Relaxed structures from a DFT study of Br on Se's site in GeSe2 (I-42d)

They can include metastable forms and reference structures, such as a clean host or a free molecule. Learned potentials proposed many of the starting structures, and made any amorphous part.

A periodic cell (BrGe32Se63, atomic moments summing to 0.6 μB), relaxed in r2SCAN+rVV10:
96
Lattice="0 -11.5864 -9.6418 -11.5864 0 -9.6418 11.5864 0 -9.6418" pbc="T T T"
Se -1.408 -10.106 -25.331
Ge -2.889 -8.709 -24.117
Se -4.326 -10.149 -22.909
Se 1.46 -10.125 -22.915
Se -1.472 -7.246 -22.909
Se -1.444 -10.153 -20.499
Se -7.191 -10.129 -20.524
Se 4.325 -10.148 -20.494
Se -4.37 -7.247 -20.49
Se 1.441 -7.24 -20.523
Se -1.474 -4.389 -20.5
Ge -5.78 -11.567 -19.282
Ge -0.011 -5.826 -19.305
Ge 5.774 -5.816 -19.275
Se 7.236 -10.166 -18.1
Se -4.355 -10.114 -18.068
Se 1.438 -10.143 -18.085
Br -10.289 -10.027 -18.079
Se -1.442 -7.261 -18.09
Se 4.344 -7.269 -18.068
Se -7.248 -7.218 -18.1
Se 1.39 -4.354 -18.093
Se -4.349 -4.304 -18.131
Se -1.475 -1.428 -17.928
Ge -5.808 -8.658 -16.89
Ge -0.003 -8.703 -16.876
Ge 5.794 -8.722 -16.884
Ge 5.785 -2.919 -16.881
Ge -0.081 -2.974 -16.848
Se 4.348 -10.163 -15.677
Se -7.268 -10.081 -15.685
Se -1.477 -10.119 -15.677
Se 7.244 -7.279 -15.687
Se -4.353 -7.197 -15.714
Se -7.247 -4.331 -15.688
Se 4.33 -4.346 -15.677
Se 1.408 -1.507 -15.711
Se 1.442 -7.284 -15.647
Se -10.155 -7.155 -15.575
Se -1.445 -4.426 -15.559
Se -4.339 -1.487 -15.647
Ge -8.693 -8.651 -14.455
Ge -2.93 -8.652 -14.503
Ge 2.893 -8.738 -14.459
Ge -8.663 -2.877 -14.46
Ge 2.873 -2.9 -14.484
Ge -2.907 -2.942 -14.439
Se -4.445 -10.077 -13.367
Se 4.33 -7.267 -13.279
Se 1.458 -4.357 -13.265
Se 7.242 -4.357 -13.27
Se -1.469 -1.461 -13.27
Se 4.322 -1.453 -13.29
Se -7.218 -1.399 -13.315
Se 1.447 -10.164 -13.217
Se -1.487 -7.312 -13.193
Se -7.25 -7.216 -13.241
Se -4.359 -4.363 -13.219
Se -10.119 -4.294 -13.241
Ge -3.018 -11.497 -12.163
Ge 2.901 -5.805 -12.075
Ge 8.659 -5.824 -12.065
Ge -2.893 -0.012 -12.053
Ge 2.895 0 -12.078
Ge -8.699 -5.77 -12.046
Ge -2.913 -5.813 -12.031
Ge -8.663 -0.011 -12.035
Se 7.191 -1.425 -10.955
Se -1.358 -10.422 -10.885
Se 1.437 -7.23 -10.878
Se -1.46 -4.353 -10.86
Se 4.349 -4.357 -10.884
Se 1.449 -1.439 -10.874
Se -4.354 -7.251 -10.825
Se -7.262 -4.355 -10.807
Se -4.335 -1.438 -10.827
Se -9.785 -1.435 -10.517
Ge 11.015 -1.107 -10.504
Ge 0.007 -5.78 -9.669
Ge 5.789 -5.778 -9.653
Ge 0.008 -0.006 -9.656
Ge 5.787 -0.01 -9.673
Se -1.431 -7.249 -8.483
Se 1.45 -4.339 -8.464
Se -4.367 -4.365 -8.446
Se -7.215 -1.416 -8.405
Se -1.428 -1.45 -8.441
Se 4.355 -1.443 -8.445
Ge 0.009 -8.572 -7.169
Ge 0.014 -2.9 -7.243
Ge 5.796 -2.894 -7.245
Se -1.416 -4.378 -6.058
Se -4.328 -1.501 -6.054
Se 1.446 -1.461 -6.024
Ge -2.895 -2.963 -4.873
Se -1.541 -1.376 -3.733

A periodic cell (BrGe16Se31, atomic moments summing to 0.7 μB), relaxed in r2SCAN+rVV10:
48
Lattice="-11.5864 0 0 0 -11.5864 0 -5.7932 -5.7932 9.6418" pbc="T T T"
Ge -5.809 -5.77 0.002
Ge -0.085 -5.702 0.024
Ge -5.767 -0.027 0.009
Br -9.955 -10.59 1.147
Se -4.338 -10.142 1.199
Se -7.232 -7.241 1.197
Se -4.36 -4.354 1.233
Se -10.156 -4.315 1.22
Se -7.198 -1.466 1.232
Se -1.599 -6.979 1.297
Se -1.406 -1.474 1.271
Ge -11.628 -8.492 2.327
Ge -5.798 -8.701 2.391
Ge -11.575 -2.934 2.499
Ge -5.782 -2.911 2.457
Se -12.993 -10.074 3.548
Se -4.323 -13.051 3.641
Se -7.289 -10.099 3.592
Se -4.34 -7.294 3.623
Se -10.121 -7.11 3.636
Se -10.163 -13.08 3.739
Se -13.034 -4.354 3.707
Se -7.238 -4.355 3.651
Ge -14.471 -8.757 4.804
Ge -8.727 -8.62 4.784
Ge -14.477 -14.475 4.882
Ge -8.647 -14.49 4.886
Se -4.345 -10.2 6.01
Se -10.135 -10.12 5.969
Se -13.027 -7.289 5.989
Se -7.247 -7.239 6.03
Se -4.333 -4.369 6.043
Se -13.058 -13.046 6.126
Se -7.229 -13.016 6.075
Se -10.08 -4.319 6.141
Ge -8.692 -11.527 7.215
Ge -14.464 -5.854 7.19
Ge -14.525 -11.605 7.297
Ge -8.647 -5.806 7.288
Se -15.889 -7.427 8.27
Se -12.998 -16.011 8.386
Se -10.151 -12.97 8.406
Se -7.238 -10.055 8.367
Se -7.117 -16.022 8.517
Se -16.011 -13.001 8.527
Se -13.08 -10.13 8.469
Se -10.068 -7.266 8.502
Ge -5.732 -6.058 9.536

A periodic cell (BrGe16Se31, charge +1), relaxed in HSE06:
48
Lattice="-11.5864 0 0 0 -11.5864 0 -5.7932 -5.7932 9.6418" pbc="T T T"
Ge -5.788 -11.578 0.006
Ge -5.787 -5.796 0.004
Se -1.444 -7.241 1.143
Br -10.324 -10.144 1.207
Se -4.355 -10.143 1.213
Se -7.212 -7.248 1.203
Se -4.364 -4.35 1.207
Se -10.156 -4.347 1.201
Se -7.204 -1.452 1.202
Se -1.451 -1.461 1.248
Ge -5.789 -8.695 2.406
Ge -11.577 -2.925 2.433
Ge -5.78 -2.895 2.41
Ge -11.692 -8.509 2.552
Se -4.329 -13.052 3.607
Se -10.15 -13.047 3.609
Se -7.233 -10.134 3.606
Se -4.334 -7.268 3.609
Se -10.029 -7.232 3.552
Se -13.039 -4.341 3.619
Se -7.236 -4.31 3.619
Se -12.997 -10.089 3.67
Ge -8.689 -14.469 4.81
Ge -8.665 -8.72 4.828
Ge -2.896 -2.897 4.813
Ge -2.929 -8.684 4.859
Se -13.056 -13.044 6.022
Se -7.267 -13.037 6.031
Se -4.329 -10.177 6.017
Se -10.116 -10.131 6.028
Se -7.264 -7.218 5.991
Se -4.315 -4.356 6.019
Se -10.131 -4.322 6.015
Se -13.054 -7.272 6.062
Ge -14.473 -11.6 7.237
Ge -8.693 -11.587 7.232
Ge -14.449 -5.761 7.224
Ge -8.724 -5.796 7.186
Se -7.203 -15.974 8.37
Se -13.02 -15.928 8.444
Se -15.945 -13.016 8.432
Se -10.127 -13.012 8.443
Se -13.03 -10.169 8.434
Se -7.251 -10.138 8.421
Se -10.123 -7.207 8.445
Se -15.819 -7.242 8.498
Ge -5.904 -5.971 9.493
Ge -5.787 -11.553 9.606

A periodic cell (BrGe16Se31, net moment 1 μB), relaxed in HSE06:
48
Lattice="-11.5864 0 0 0 -11.5864 0 -5.7932 -5.7932 9.6418" pbc="T T T"
Ge -5.802 -11.581 0.019
Ge -0.041 -0.205 0.067
Se -1.395 -7.215 1.135
Se -1.587 -1.711 1.11
Se -4.364 -10.14 1.217
Se -7.207 -7.239 1.164
Se -10.166 -4.375 1.195
Se -4.361 -4.328 1.177
Se -7.224 -1.455 1.213
Br -9.978 -9.679 1.277
Ge -5.773 -8.655 2.397
Ge -11.672 -2.986 2.386
Ge -5.804 -2.915 2.405
Ge -11.524 -8.415 2.516
Se -10.215 -13.089 3.528
Se -12.901 -10.029 3.541
Se -4.352 -13.11 3.644
Se -4.276 -7.236 3.553
Se -7.281 -4.331 3.585
Se -7.201 -10.04 3.668
Se -13.033 -4.406 3.693
Se -10.102 -7.07 3.794
Ge -14.431 -8.672 4.765
Ge -14.492 -2.953 4.846
Ge -8.73 -2.881 4.765
Ge -8.665 -8.624 4.866
Se -7.281 -13.015 5.929
Se -4.269 -10.163 5.899
Se -13.035 -13.061 5.987
Se -10.116 -10.11 5.996
Se -13.033 -7.249 6.019
Se -10.128 -4.291 6.05
Se -7.244 -7.201 6.082
Se -4.341 -4.371 6.074
Ge -14.446 -11.581 7.16
Ge -8.69 -11.585 7.167
Ge -14.514 -5.862 7.247
Ge -8.682 -5.729 7.251
Se -15.954 -12.976 8.317
Se -7.243 -10.147 8.349
Se -10.118 -12.997 8.413
Se -13.03 -10.157 8.403
Se -15.904 -7.352 8.404
Se -10.136 -7.178 8.429
Se -13.083 -15.992 8.453
Se -7.19 -16.006 8.489
Ge -11.574 -11.574 9.614
Ge -5.779 -11.548 9.557

A periodic cell (BrGe16Se31, charge -1), relaxed in HSE06:
48
Lattice="-11.5864 0 0 0 -11.5864 0 -5.7932 -5.7932 9.6418" pbc="T T T"
Ge -5.78 -5.738 0.012
Ge -0.088 -5.708 0.003
Se -4.263 -10.11 1.217
Br -10.406 -9.977 1.198
Se -7.178 -7.219 1.21
Se -1.518 -7.186 1.175
Se -4.304 -4.321 1.204
Se -10.331 -4.236 1.244
Se -7.087 -1.395 1.239
Se -1.421 -1.154 1.582
Ge -5.753 -8.696 2.39
Ge -5.71 -2.876 2.44
Ge -11.664 -8.521 2.469
Ge -11.749 -2.82 2.531
Se -7.272 -10.13 3.506
Se -10.108 -13.045 3.586
Se -10.156 -7.17 3.647
Se -4.385 -7.23 3.643
Se -7.22 -4.315 3.552
Se -13.058 -10.015 3.654
Se -4.357 -13.072 3.769
Se -13.007 -4.324 3.847
Ge -8.705 -8.701 4.719
Ge -8.662 -2.88 4.765
Ge -14.489 -8.591 4.887
Ge -14.511 -14.502 4.985
Se -7.328 -7.134 5.786
Se -7.25 -13.066 6.036
Se -10.117 -10.14 5.959
Se -13.068 -7.135 6.04
Se -10.135 -4.267 5.972
Se -13.097 -12.969 6.113
Se -4.333 -10.054 6.073
Se -4.344 -4.307 6.258
Ge -8.713 -5.723 7.135
Ge -8.727 -11.625 7.178
Ge -14.506 -11.49 7.302
Ge -14.463 -5.769 7.412
Se -10.124 -7.217 8.334
Se -7.08 -16.342 8.448
Se -12.876 -15.884 8.419
Se -10.207 -13.002 8.405
Se -7.317 -10.133 8.353
Se -15.962 -12.915 8.492
Se -13.049 -10.074 8.518
Ge -6.47 -7.161 8.852
Se -15.542 -7.114 8.931
Ge -11.47 -17.347 9.617

A periodic cell (BrGe16Se31, charge +1), relaxed in DD-RSH-CAM:
48
Lattice="-11.5864 0 0 0 -11.5864 0 -5.7932 -5.7932 9.6418" pbc="T T T"
Ge -5.783 -11.578 0.004
Ge -5.786 -5.795 0.002
Se -1.444 -7.243 1.145
Br -10.332 -10.142 1.208
Se -4.358 -10.142 1.214
Se -7.205 -7.249 1.201
Se -4.37 -4.351 1.21
Se -10.162 -4.347 1.203
Se -1.449 -1.456 1.243
Se -7.2 -1.448 1.199
Ge -5.786 -8.693 2.408
Ge -11.579 -2.921 2.429
Ge -5.784 -2.894 2.409
Ge -11.691 -8.511 2.548
Se -10.149 -13.055 3.608
Se -4.33 -13.062 3.612
Se -7.233 -10.132 3.6
Se -4.333 -7.272 3.615
Se -10.031 -7.241 3.552
Se -13.037 -4.334 3.617
Se -7.236 -4.308 3.617
Se -12.997 -10.087 3.664
Ge -8.684 -14.469 4.809
Ge -8.661 -8.721 4.826
Ge -2.895 -2.9 4.819
Ge -2.926 -8.686 4.858
Se -13.058 -13.048 6.027
Se -7.271 -13.033 6.031
Se -4.325 -10.175 6.017
Se -10.115 -10.127 6.023
Se -7.271 -7.218 5.995
Se -4.316 -4.359 6.018
Se -10.127 -4.321 6.011
Se -13.061 -7.271 6.064
Ge -14.473 -11.6 7.235
Ge -8.695 -11.583 7.228
Ge -14.451 -5.758 7.224
Ge -8.723 -5.791 7.187
Se -7.205 -15.977 8.379
Se -15.941 -13.012 8.435
Se -10.127 -13.006 8.439
Se -13.031 -10.174 8.434
Se -7.249 -10.148 8.424
Se -10.122 -7.205 8.438
Se -13.023 -15.934 8.45
Se -15.819 -7.237 8.499
Ge -5.898 -5.967 9.496
Ge -5.786 -11.557 9.611

A periodic cell (BrGe16Se31, net moment 1 μB), relaxed in DD-RSH-CAM:
48
Lattice="-11.5864 0 0 0 -11.5864 0 -5.7932 -5.7932 9.6418" pbc="T T T"
Ge -5.802 -11.58 0.013
Ge -0.044 -0.211 0.058
Se -1.383 -7.216 1.137
Se -1.58 -1.715 1.11
Se -4.373 -10.139 1.215
Se -7.196 -7.239 1.166
Se -10.176 -4.374 1.194
Se -4.374 -4.33 1.179
Se -7.215 -1.455 1.21
Br -9.986 -9.668 1.276
Ge -5.772 -8.656 2.403
Ge -11.671 -2.987 2.392
Ge -5.806 -2.914 2.41
Ge -11.517 -8.415 2.519
Se -10.215 -13.09 3.53
Se -12.898 -10.026 3.54
Se -4.352 -13.108 3.642
Se -4.277 -7.236 3.555
Se -7.281 -4.332 3.586
Se -7.203 -10.04 3.667
Se -13.032 -4.409 3.692
Se -10.104 -7.066 3.798
Ge -14.431 -8.674 4.759
Ge -14.491 -2.952 4.838
Ge -8.729 -2.88 4.761
Ge -8.666 -8.623 4.859
Se -7.29 -13.014 5.933
Se -4.258 -10.165 5.9
Se -13.046 -13.063 5.99
Se -10.107 -10.108 5.995
Se -13.044 -7.25 6.018
Se -10.118 -4.29 6.046
Se -7.256 -7.199 6.08
Se -4.33 -4.37 6.07
Ge -14.447 -11.582 7.169
Ge -8.69 -11.583 7.173
Ge -14.514 -5.86 7.251
Ge -8.685 -5.73 7.255
Se -15.952 -12.979 8.322
Se -7.241 -10.147 8.349
Se -10.117 -12.996 8.413
Se -13.029 -10.155 8.402
Se -15.906 -7.351 8.401
Se -10.137 -7.179 8.43
Se -13.086 -15.991 8.456
Se -7.191 -16.01 8.492
Ge -11.575 -11.574 9.607
Ge -5.779 -11.549 9.553

A periodic cell (BrGe16Se31, charge -1), relaxed in DD-RSH-CAM:
48
Lattice="-11.5864 0 0 0 -11.5864 0 -5.7932 -5.7932 9.6418" pbc="T T T"
Ge -5.779 -5.74 0.012
Ge -0.09 -5.706 0.004
Se -4.267 -10.11 1.217
Br -10.406 -9.973 1.201
Se -7.175 -7.22 1.208
Se -1.514 -7.185 1.174
Se -4.308 -4.323 1.204
Se -10.338 -4.236 1.247
Se -7.078 -1.396 1.237
Se -1.423 -1.164 1.585
Ge -5.755 -8.696 2.387
Ge -5.708 -2.876 2.437
Ge -11.665 -8.521 2.466
Ge -11.748 -2.819 2.536
Se -7.271 -10.127 3.505
Se -7.219 -4.308 3.549
Se -10.107 -13.049 3.591
Se -10.155 -7.177 3.643
Se -4.384 -7.238 3.64
Se -13.055 -10.007 3.653
Se -4.358 -13.081 3.768
Se -13.009 -4.319 3.848
Ge -8.705 -8.703 4.718
Ge -8.658 -2.878 4.766
Ge -14.488 -8.591 4.886
Ge -14.512 -14.502 4.987
Se -7.331 -7.141 5.786
Se -7.253 -13.065 6.04
Se -10.114 -10.142 5.954
Se -13.076 -7.137 6.042
Se -10.127 -4.267 5.968
Se -13.107 -12.966 6.115
Se -4.331 -10.049 6.073
Se -4.343 -4.309 6.255
Ge -8.71 -5.723 7.128
Ge -8.728 -11.625 7.178
Ge -14.509 -11.485 7.302
Ge -14.466 -5.768 7.411
Se -10.122 -7.209 8.332
Se -7.085 -16.344 8.448
Se -12.878 -15.891 8.425
Se -10.206 -12.997 8.405
Se -7.318 -10.137 8.354
Se -15.961 -12.905 8.496
Se -13.047 -10.08 8.518
Ge -6.466 -7.157 8.861
Se -15.54 -7.112 8.926
Ge -11.467 -17.347 9.617

A periodic cell (BrGe16Se31, net moment 1 μB), relaxed in HSE06:
48
Lattice="-11.5864 0 0 0 -11.5864 0 -5.7932 -5.7932 9.6418" pbc="T T T"
Ge -5.808 -5.774 0.004
Ge -0.077 -5.709 0.022
Ge -5.773 -0.033 0.013
Br -9.987 -10.6 1.115
Se -4.368 -10.144 1.202
Se -7.219 -7.248 1.189
Se -4.373 -4.357 1.228
Se -10.167 -4.318 1.212
Se -7.193 -1.47 1.234
Se -1.569 -6.996 1.294
Se -1.396 -1.494 1.268
Ge -5.799 -8.693 2.396
Ge -11.615 -8.472 2.364
Ge -5.774 -2.907 2.448
Ge -11.566 -2.935 2.495
Se -4.314 -13.068 3.638
Se -7.3 -10.071 3.587
Se -12.991 -10.046 3.551
Se -4.351 -7.301 3.636
Se -10.156 -13.088 3.731
Se -10.122 -7.108 3.679
Se -13.027 -4.333 3.703
Se -7.235 -4.317 3.652
Ge -2.894 -8.754 4.805
Ge -8.726 -8.621 4.804
Ge -14.482 -14.487 4.881
Ge -8.656 -14.485 4.893
Se -4.336 -10.206 6.003
Se -10.127 -10.121 5.979
Se -13.044 -7.293 5.984
Se -7.252 -7.242 6.032
Se -13.077 -13.051 6.114
Se -7.243 -13.016 6.071
Se -4.316 -4.379 6.051
Se -10.068 -4.315 6.15
Ge -8.69 -11.53 7.212
Ge -14.454 -5.857 7.193
Ge -14.522 -11.604 7.285
Ge -8.639 -5.803 7.28
Se -15.892 -7.409 8.259
Se -13.002 -16.022 8.399
Se -10.143 -12.952 8.411
Se -7.24 -10.078 8.377
Se -7.112 -16.037 8.506
Se -16.004 -12.983 8.516
Se -13.075 -10.153 8.463
Se -10.07 -7.235 8.492
Ge -5.743 -6.072 9.529

A periodic cell (BrGe16Se31, net moment 1 μB), relaxed in DD-RSH-CAM:
48
Lattice="-11.5864 0 0 0 -11.5864 0 -5.7932 -5.7932 9.6418" pbc="T T T"
Ge -0.071 -5.709 0.018
Ge -5.771 -0.032 0.009
Br -9.99 -10.609 1.112
Se -4.376 -10.143 1.206
Se -7.211 -7.247 1.183
Se -4.379 -4.356 1.231
Se -10.171 -4.317 1.214
Se -7.187 -1.47 1.23
Se -1.561 -6.994 1.289
Se -1.391 -1.498 1.262
Ge -5.803 -8.692 2.4
Ge -11.618 -8.463 2.372
Ge -11.567 -2.934 2.497
Ge -5.776 -2.906 2.451
Se -12.988 -10.045 3.548
Se -4.314 -13.07 3.637
Se -7.304 -10.072 3.585
Se -4.356 -7.303 3.64
Se -10.156 -13.091 3.731
Se -10.129 -7.107 3.689
Se -13.022 -4.335 3.707
Se -7.233 -4.318 3.655
Ge -2.891 -8.752 4.801
Ge -8.726 -8.62 4.803
Ge -14.479 -14.486 4.878
Ge -8.653 -14.483 4.89
Se -4.33 -10.208 5.995
Se -10.123 -10.119 5.978
Se -13.048 -7.293 5.987
Se -7.258 -7.241 6.033
Se -4.309 -4.378 6.047
Se -13.082 -13.049 6.115
Se -7.248 -13.014 6.074
Se -10.062 -4.309 6.15
Ge -8.692 -11.528 7.215
Ge -14.456 -5.859 7.196
Ge -14.526 -11.604 7.286
Ge -8.64 -5.801 7.282
Se -15.895 -7.411 8.256
Se -13.009 -16.025 8.405
Se -10.14 -12.955 8.414
Se -7.243 -10.081 8.382
Se -7.112 -16.038 8.506
Se -16.001 -12.989 8.516
Se -13.077 -10.156 8.462
Se -10.07 -7.236 8.489
Ge -5.741 -6.07 9.526
Ge -11.598 -11.565 9.641
